Relaxed structures: GeYSbS4

Hydrostatic pressure was applied to GeYSbS4. The atoms and the lattice relaxed at each pressure.

GeYSbS4 (I-4m2), at 1 GPa, relaxed in PBEsol (GPAW):
{"group": "I-4m2", "cell": {"a": 5.395, "c": 10.651}, "sites": [["Ge", "2a", 0, 0, 0], ["S", "4e", 0, 0, 0.2465], ["S", "4f", 0, 0.5, 0.0034], ["Sb", "2b", 0, 0, 0.5], ["Y", "2d", 0, 0.5, 0.75]]}

GeYSbS4 (I-4m2), at 2 GPa, relaxed in PBEsol (GPAW):
{"group": "I-4m2", "cell": {"a": 5.373, "c": 10.595}, "sites": [["Ge", "2a", 0, 0, 0], ["S", "4e", 0, 0, 0.246], ["S", "4f", 0, 0.5, 0.0044], ["Sb", "2b", 0, 0, 0.5], ["Y", "2d", 0, 0.5, 0.75]]}

GeYSbS4 (I-4m2), at 3 GPa, relaxed in PBEsol (GPAW):
{"group": "I-4m2", "cell": {"a": 5.352, "c": 10.543}, "sites": [["Ge", "2a", 0, 0, 0], ["S", "4e", 0, 0, 0.2456], ["S", "4f", 0, 0.5, 0.0054], ["Sb", "2b", 0, 0, 0.5], ["Y", "2d", 0, 0.5, 0.75]]}
